Computed properties of Ti2Zr3S4Se6 (P3m1)

This crystal was modelled from Hf2Sn3S4Se6 (P3m1; itself made from SnSe2 by substitution) by replacing Hf by Ti, then replacing Sn by Zr.

Method
Our DFT code relaxed the cell in rVV10, with our DFT code's soft PAW datasets, plane waves to 420 eV, Gaussian smearing of 0.1 eV. A copy was also relaxed with r2SCAN+rVV10 (our DFT code).

Computing times, on virtual CPUs of a shared AMD EPYC server
Method | k-points | One run
rVV10 (our DFT code) | 10×10×1 | 43 s on 1 CPU
r2SCAN+rVV10 (our DFT code) | 10×10×1 | 27 s on 2 CPUs
TASK (VASP) | 10×10×1 | not given
HSE06 (our DFT code) | 10×10×1 | 70 s on 8 CPUs
HSE03 (our DFT code) | 6×6×1 | 58 s on 4 CPUs
HSE06 (VASP) | 6×6×1 | not given
One run is the wall time to compute the 15-atom cell from scratch, at fixed geometry with those k-points, plus any analysis of its bands, orbitals and charges, which differs between methods.

rVV10: This metal's phonons change too much with the k-mesh or smearing to give. The formation energy's elemental references include the S8 molecule. The geometry comes from the rVV10 functional, which tends to make lattice constants too large, by up to about 3%.

Structure
data_Ti2Zr3S4Se6
_symmetry_space_group_name_H-M 'P3m1'
_symmetry_Int_Tables_number 156
_cell_length_a 3.682
_cell_length_b 3.682
_cell_length_c 29.886
_cell_angle_alpha 90
_cell_angle_beta 90
_cell_angle_gamma 120
loop_
_atom_site_label
_atom_site_fract_x
_atom_site_fract_y
_atom_site_fract_z
S1 0.6667 0.3333 0.3554
S2 0.3333 0.6667 0.4439
S3 0.6667 0.3333 0.7432
S4 0.3333 0.6667 0.6459
Se1 0.6667 0.3333 0.1578
Se2 0.3333 0.6667 0.0586
Se3 0.3333 0.6667 0.2587
Se4 0.6667 0.3333 0.5413
Se5 0.6667 0.3333 0.9474
Se6 0.3333 0.6667 0.8477
Zr1 0 0 0.003
Zr2 0 0 0.5976
Zr3 0 0 0.7912
Ti1 0 0 0.2084
Ti2 0 0 0.3998

Properties
Property | rVV10 | r2SCAN+rVV10
Formation energy (eV/atom) | −1.343 | −1.555
Volume per atom (Å³) | 23.39 | 23.06
Bulk modulus (GPa) | n/a | 37

It has no band gap in rVV10.

Stability
At 0 K, rVV10 finds it unstable, with imaginary vibration at the zone centre (down to 57i cm⁻¹), though r2SCAN+rVV10 finds no imaginary vibration at the zone centre.